Relaxed structures: InGa3Se3S

In InGa3Se3S, one Ga atom in 12 (next to 1 Ga and 3 S) was replaced by Al or Cd. All runs used one cell of 32 atoms, in which the atoms and the lattice relaxed.

Al substituting for Ga (next to 1 Ga and 3 S) in InGa3Se3S (R3m), 1 in 12, relaxed in r2SCAN+D3(BJ):
{"group": "R3m", "cell": {"a": 7.547, "c": 48.592}, "sites": [["Al", "3a", 0, 0, 0.0288], ["Ga", "3a", 0, 0, 0.5278], ["Ga", "3a", 0, 0, 0.9776], ["Ga", "9b", 0.0022, 0.5011, 0.9753], ["Ga", "9b", 0.1667, 0.3334, 0.8612], ["Ga", "9b", 0.1676, 0.3352, 0.3588], ["In", "3a", 0, 0, 0.4742], ["In", "9b", 0.0004, 0.5002, 0.4742], ["S", "3a", 0, 0, 0.7126], ["S", "9b", 0.1669, 0.3337, 0.046], ["Se", "3a", 0, 0, 0.1121], ["Se", "3a", 0, 0, 0.2182], ["Se", "3a", 0, 0, 0.619], ["Se", "9b", 0.0001, 0.5001, 0.2182], ["Se", "9b", 0.0025, 0.5013, 0.6189], ["Se", "9b", 0.1667, 0.3334, 0.4454]]}

Al substituting for Ga (next to 1 Ga and 3 S) in InGa3Se3S (R3m), 1 in 12, relaxed in rVV10:
{"group": "R3m", "cell": {"a": 7.726, "c": 48.315}, "sites": [["Al", "3a", 0, 0, 0.97], ["Ga", "3a", 0, 0, 0.0222], ["Ga", "3a", 0, 0, 0.4716], ["Ga", "9b", 0, 0.5, 0.4715], ["Ga", "9b", 0.0029, 0.5015, 0.974], ["Ga", "9b", 0.168, 0.3359, 0.3588], ["In", "3a", 0, 0, 0.5266], ["In", "9b", 0.167, 0.334, 0.8598], ["S", "3a", 0, 0, 0.2862], ["S", "9b", 0.1675, 0.3351, 0.6198], ["Se", "3a", 0, 0, 0.3823], ["Se", "3a", 0, 0, 0.7805], ["Se", "3a", 0, 0, 0.889], ["Se", "9b", 0, 0.5, 0.8892], ["Se", "9b", 0.1667, 0.3335, 0.1138], ["Se", "9b", 0.1684, 0.3368, 0.7155]]}

Cd substituting for Ga (next to 1 Ga and 3 S) in InGa3Se3S (R3m), 1 in 12, relaxed in r2SCAN+D3(BJ):
{"group": "R3m", "cell": {"a": 7.623, "c": 47.78}, "sites": [["Cd", "3a", 0, 0, 0.0276], ["Ga", "3a", 0, 0, 0.5281], ["Ga", "3a", 0, 0, 0.9737], ["Ga", "9b", 0.0001, 0.5001, 0.5283], ["Ga", "9b", 0.0032, 0.5016, 0.9756], ["Ga", "9b", 0.0101, 0.5051, 0.027], ["In", "3a", 0, 0, 0.4734], ["In", "9b", 0.0004, 0.5002, 0.4736], ["S", "3a", 0, 0, 0.7112], ["S", "9b", 0.1766, 0.3532, 0.0478], ["Se", "3a", 0, 0, 0.1117], ["Se", "3a", 0, 0, 0.2186], ["Se", "3a", 0, 0, 0.6196], ["Se", "9b", 0.0003, 0.5001, 0.2186], ["Se", "9b", 0.1669, 0.3339, 0.4448], ["Se", "9b", 0.1686, 0.3371, 0.951]]}

Cd substituting for Ga (next to 1 Ga and 3 S) in InGa3Se3S (R3m), 1 in 12, relaxed in rVV10:
{"group": "R3m", "cell": {"a": 7.801, "c": 47.666}, "sites": [["Cd", "3a", 0, 0, 0.971], ["Ga", "3a", 0, 0, 0.0259], ["Ga", "3a", 0, 0, 0.4714], ["Ga", "9b", 0.1667, 0.3335, 0.8046], ["Ga", "9b", 0.1683, 0.3366, 0.3584], ["Ga", "9b", 0.1715, 0.343, 0.3058], ["In", "3a", 0, 0, 0.5273], ["In", "9b", 0.167, 0.334, 0.8604], ["S", "3a", 0, 0, 0.2876], ["S", "9b", 0.0208, 0.5104, 0.2846], ["Se", "3a", 0, 0, 0.3817], ["Se", "3a", 0, 0, 0.7803], ["Se", "3a", 0, 0, 0.8894], ["Se", "9b", 0.0006, 0.5003, 0.8896], ["Se", "9b", 0.003, 0.5015, 0.3834], ["Se", "9b", 0.1668, 0.3336, 0.1136]]}
